Relaxed structures: HfTi4C2N3

Biaxial strain was applied to HfTi4C2N3 in the (0001) plane. Positive strain is tensile. The atoms and the rest of the lattice relaxed, so that the only stress is the imposed one.

HfTi4C2N3 (R3m), relaxed in r2SCAN (VASP):
{"group": "R3m", "cell": {"a": 3.077, "c": 37.465}, "sites": [["C", "3a", 0, 0, 0.0976], ["C", "3a", 0, 0, 0.4984], ["Hf", "3a", 0, 0, 0.1999], ["N", "3a", 0, 0, 0.3014], ["N", "3a", 0, 0, 0.6987], ["N", "3a", 0, 0, 0.9034], ["Ti", "3a", 0, 0, 0.3996], ["Ti", "3a", 0, 0, 0.6035], ["Ti", "3a", 0, 0, 0.798], ["Ti", "3a", 0, 0, 0.9996]]}

HfTi4C2N3 (R3m), relaxed in PBEsol (VASP):
{"group": "R3m", "cell": {"a": 3.054, "c": 37.181}, "sites": [["C", "3a", 0, 0, 0.0976], ["C", "3a", 0, 0, 0.498], ["Hf", "3a", 0, 0, 0.2], ["N", "3a", 0, 0, 0.3015], ["N", "3a", 0, 0, 0.6988], ["N", "3a", 0, 0, 0.9037], ["Ti", "3a", 0, 0, 0.3993], ["Ti", "3a", 0, 0, 0.6036], ["Ti", "3a", 0, 0, 0.7978], ["Ti", "3a", 0, 0, 0.9997]]}

HfTi4C2N3 (R3m), -1% biaxial strain in the (0001) plane, relaxed in r2SCAN (VASP):
{"group": "R3m", "cell": {"a": 3.046, "c": 37.664}, "sites": [["C", "3a", 0, 0, 0.5018], ["C", "3a", 0, 0, 0.9024], ["Hf", "3a", 0, 0, 0.8001], ["N", "3a", 0, 0, 0.0966], ["N", "3a", 0, 0, 0.3013], ["N", "3a", 0, 0, 0.6986], ["Ti", "3a", 0, 0, 0.0004], ["Ti", "3a", 0, 0, 0.202], ["Ti", "3a", 0, 0, 0.3965], ["Ti", "3a", 0, 0, 0.6004]]}

HfTi4C2N3 (R3m), -1% biaxial strain in the (0001) plane, relaxed in PBEsol (VASP):
{"group": "R3m", "cell": {"a": 3.023, "c": 37.401}, "sites": [["C", "3a", 0, 0, 0.0976], ["C", "3a", 0, 0, 0.4978], ["Hf", "3a", 0, 0, 0.2], ["N", "3a", 0, 0, 0.3016], ["N", "3a", 0, 0, 0.6988], ["N", "3a", 0, 0, 0.9037], ["Ti", "3a", 0, 0, 0.3993], ["Ti", "3a", 0, 0, 0.6035], ["Ti", "3a", 0, 0, 0.7979], ["Ti", "3a", 0, 0, 0.9997]]}

HfTi4C2N3 (R3m), -0.5% biaxial strain in the (0001) plane, relaxed in r2SCAN (VASP):
{"group": "R3m", "cell": {"a": 3.062, "c": 37.562}, "sites": [["C", "3a", 0, 0, 0.0976], ["C", "3a", 0, 0, 0.4983], ["Hf", "3a", 0, 0, 0.1999], ["N", "3a", 0, 0, 0.3014], ["N", "3a", 0, 0, 0.6987], ["N", "3a", 0, 0, 0.9034], ["Ti", "3a", 0, 0, 0.3996], ["Ti", "3a", 0, 0, 0.6035], ["Ti", "3a", 0, 0, 0.798], ["Ti", "3a", 0, 0, 0.9996]]}

HfTi4C2N3 (R3m), -0.5% biaxial strain in the (0001) plane, relaxed in PBEsol (VASP):
{"group": "R3m", "cell": {"a": 3.038, "c": 37.29}, "sites": [["C", "3a", 0, 0, 0.5021], ["C", "3a", 0, 0, 0.9024], ["Hf", "3a", 0, 0, 0.8], ["N", "3a", 0, 0, 0.0963], ["N", "3a", 0, 0, 0.3012], ["N", "3a", 0, 0, 0.6984], ["Ti", "3a", 0, 0, 0.0003], ["Ti", "3a", 0, 0, 0.2022], ["Ti", "3a", 0, 0, 0.3964], ["Ti", "3a", 0, 0, 0.6007]]}

HfTi4C2N3 (R3m), +0.5% biaxial strain in the (0001) plane, relaxed in r2SCAN (VASP):
{"group": "R3m", "cell": {"a": 3.093, "c": 37.366}, "sites": [["C", "3a", 0, 0, 0.0976], ["C", "3a", 0, 0, 0.4985], ["Hf", "3a", 0, 0, 0.1999], ["N", "3a", 0, 0, 0.3014], ["N", "3a", 0, 0, 0.6986], ["N", "3a", 0, 0, 0.9034], ["Ti", "3a", 0, 0, 0.3995], ["Ti", "3a", 0, 0, 0.6036], ["Ti", "3a", 0, 0, 0.798], ["Ti", "3a", 0, 0, 0.9996]]}

HfTi4C2N3 (R3m), +0.5% biaxial strain in the (0001) plane, relaxed in PBEsol (VASP):
{"group": "R3m", "cell": {"a": 3.069, "c": 37.074}, "sites": [["C", "3a", 0, 0, 0.0976], ["C", "3a", 0, 0, 0.498], ["Hf", "3a", 0, 0, 0.2001], ["N", "3a", 0, 0, 0.3015], ["N", "3a", 0, 0, 0.6988], ["N", "3a", 0, 0, 0.9036], ["Ti", "3a", 0, 0, 0.3993], ["Ti", "3a", 0, 0, 0.6036], ["Ti", "3a", 0, 0, 0.7978], ["Ti", "3a", 0, 0, 0.9997]]}

HfTi4C2N3 (R3m), +1% biaxial strain in the (0001) plane, relaxed in r2SCAN (VASP):
{"group": "R3m", "cell": {"a": 3.108, "c": 37.27}, "sites": [["C", "3a", 0, 0, 0.5015], ["C", "3a", 0, 0, 0.9024], ["Hf", "3a", 0, 0, 0.8001], ["N", "3a", 0, 0, 0.0967], ["N", "3a", 0, 0, 0.3014], ["N", "3a", 0, 0, 0.6986], ["Ti", "3a", 0, 0, 0.0004], ["Ti", "3a", 0, 0, 0.2021], ["Ti", "3a", 0, 0, 0.3964], ["Ti", "3a", 0, 0, 0.6005]]}

HfTi4C2N3 (R3m), +1% biaxial strain in the (0001) plane, relaxed in PBEsol (VASP):
{"group": "R3m", "cell": {"a": 3.084, "c": 36.969}, "sites": [["C", "3a", 0, 0, 0.0976], ["C", "3a", 0, 0, 0.4981], ["Hf", "3a", 0, 0, 0.2001], ["N", "3a", 0, 0, 0.3015], ["N", "3a", 0, 0, 0.6987], ["N", "3a", 0, 0, 0.9036], ["Ti", "3a", 0, 0, 0.3992], ["Ti", "3a", 0, 0, 0.6037], ["Ti", "3a", 0, 0, 0.7978], ["Ti", "3a", 0, 0, 0.9997]]}

HfTi4C2N3 (R3m), +1% biaxial strain in the (0001) plane, other dimensions held, relaxed in r2SCAN (VASP):
{"group": "R3m", "cell": {"a": 3.108, "c": 37.466}, "sites": [["C", "3a", 0, 0, 0.5015], ["C", "3a", 0, 0, 0.9024], ["Hf", "3a", 0, 0, 0.8001], ["N", "3a", 0, 0, 0.0967], ["N", "3a", 0, 0, 0.3014], ["N", "3a", 0, 0, 0.6986], ["Ti", "3a", 0, 0, 0.0004], ["Ti", "3a", 0, 0, 0.202], ["Ti", "3a", 0, 0, 0.3964], ["Ti", "3a", 0, 0, 0.6004]]}

HfTi4C2N3 (R3m), +1% biaxial strain in the (0001) plane, other dimensions held, relaxed in PBEsol (VASP):
{"group": "R3m", "cell": {"a": 3.084, "c": 37.181}, "sites": [["C", "3a", 0, 0, 0.0976], ["C", "3a", 0, 0, 0.4981], ["Hf", "3a", 0, 0, 0.2], ["N", "3a", 0, 0, 0.3015], ["N", "3a", 0, 0, 0.6987], ["N", "3a", 0, 0, 0.9036], ["Ti", "3a", 0, 0, 0.3993], ["Ti", "3a", 0, 0, 0.6036], ["Ti", "3a", 0, 0, 0.7978], ["Ti", "3a", 0, 0, 0.9997]]}
